Relaxed structures: ZrSn3Se8

In ZrSn3Se8, a fraction x of the Se atoms was replaced by S. Every composition used one cell of 12 atoms with 8 of these sites, and the atoms and the lattice relaxed.

ZrSn3Se8 (P-3m1), relaxed in LDA (CP2K):
{"group": "P-3m1", "cell": {"a": 7.592, "c": 5.883}, "sites": [["Se", "2d", "1/3", "2/3", 0.2637], ["Se", "6i", 0.1643, 0.3287, 0.7306], ["Sn", "3e", 0, 0.5, 0], ["Zr", "1a", 0, 0, 0]]}

ZrSn3Se7S (Cm), relaxed in PBE+D3(BJ) (GPAW):
{"group": "Cm", "cell": {"a": 13.195, "b": 7.612, "c": 5.968, "beta": 90.57}, "sites": [["S", "2a", 0.3298, 0.5, 0.7531], ["Se", "2a", 0.16, 0, 0.2644], ["Se", "2a", 0.1698, 0.5, 0.2659], ["Se", "2a", 0.3344, 0, 0.7358], ["Se", "4b", 0.0851, 0.2492, 0.7293], ["Se", "4b", 0.421, 0.2564, 0.2662], ["Sn", "2a", 0.0014, 0.5, 0.0024], ["Sn", "4b", 0.2509, 0.2452, 0.0095], ["Zr", "2a", 0.4906, 0.5, 0.9683]]}

ZrSn3Se7S (Cm), relaxed in LDA (CP2K):
{"group": "Cm", "cell": {"a": 13.097, "b": 7.565, "c": 5.864, "beta": 90.6}, "sites": [["S", "2a", 0.3304, 0.5, 0.7506], ["Se", "2a", 0.1603, 0, 0.266], ["Se", "2a", 0.1701, 0.5, 0.266], ["Se", "2a", 0.3341, 0, 0.7351], ["Se", "4b", 0.0851, 0.2479, 0.7285], ["Se", "4b", 0.421, 0.2552, 0.2671], ["Sn", "2a", 0.0018, 0.5, 0.9998], ["Sn", "4b", 0.2508, 0.2447, 0.01], ["Zr", "2a", 0.4895, 0.5, 0.9714]]}

ZrSn3Se3S5 (P1), relaxed in PBE+D3(BJ) (GPAW):
12
Lattice="-0.0127 0.0242 5.8925 7.4455 -0.0082 -0.0164 -3.7298 6.4433 0.035" pbc="T T T"
Zr -3.67 6.349 0.24
S 3.703 2.153 1.429
S -1.8 5.36 1.536
S 1.831 5.395 1.497
Se -0.006 2.189 1.656
Se 5.635 1.055 4.276
Se 3.693 4.358 4.272
S 1.758 1.068 4.454
S -0.032 4.338 4.463
Sn 3.699 0.062 5.817
Sn 5.558 3.216 5.85
Sn 1.835 3.238 5.87

ZrSn3Se3S5 (P1), relaxed in LDA (CP2K):
12
Lattice="-0.0155 0.0237 5.7758 7.3868 -0.0044 -0.0196 -3.6972 6.3875 0.0359" pbc="T T T"
Zr -3.617 6.27 0.21
S 3.672 2.137 1.415
S -1.782 5.324 1.531
S 1.83 5.367 1.482
Se -0.013 2.159 1.63
Se 5.584 1.054 4.175
Se 3.657 4.309 4.169
S 1.74 1.066 4.351
S -0.034 4.305 4.364
Sn 3.668 0.068 5.696
Sn 5.514 3.188 5.733
Sn 1.811 3.218 5.773

ZrSn3Se2S6 (C2/m), relaxed in PBE+D3(BJ) (GPAW):
{"group": "C2/m", "cell": {"a": 12.811, "b": 7.392, "c": 5.854, "beta": 90.63}, "sites": [["S", "4i", 0.1648, 0.5, 0.753], ["S", "8j", 0.0829, 0.2476, 0.2519], ["Se", "4i", 0.1668, 0, 0.7172], ["Sn", "2b", 0, 0.5, 0], ["Sn", "4e", 0.25, 0.25, 0], ["Zr", "2a", 0, 0, 0]]}

ZrSn3Se2S6 (C2/m), relaxed in LDA (CP2K):
{"group": "C2/m", "cell": {"a": 12.708, "b": 7.331, "c": 5.721, "beta": 90.56}, "sites": [["S", "4i", 0.1647, 0.5, 0.75], ["S", "8j", 0.0826, 0.247, 0.2556], ["Se", "4i", 0.1671, 0, 0.7145], ["Sn", "2b", 0, 0.5, 0], ["Sn", "4e", 0.25, 0.25, 0], ["Zr", "2a", 0, 0, 0]]}

ZrSn3S8 (P-3m1), relaxed in r2SCAN+D3(BJ) (VASP):
{"group": "P-3m1", "cell": {"a": 7.334, "c": 5.926}, "sites": [["S", "2d", "1/3", "2/3", 0.7566], ["S", "6i", 0.1672, 0.3344, 0.2481], ["Sn", "3e", 0, 0.5, 0], ["Zr", "1a", 0, 0, 0]]}

ZrSn3S8 (P-3m1), relaxed in PBE+D3(BJ) (GPAW):
{"group": "P-3m1", "cell": {"a": 7.325, "c": 5.772}, "sites": [["S", "2d", "1/3", "2/3", 0.7473], ["S", "6i", 0.1662, 0.3324, 0.2575], ["Sn", "3e", 0, 0.5, 0], ["Zr", "1a", 0, 0, 0]]}

ZrSn3S8 (P-3m1), relaxed in LDA (CP2K):
{"group": "P-3m1", "cell": {"a": 7.259, "c": 5.622}, "sites": [["S", "2d", "1/3", "2/3", 0.2566], ["S", "6i", 0.1659, 0.3319, 0.7378], ["Sn", "3e", 0, 0.5, 0], ["Zr", "1a", 0, 0, 0]]}
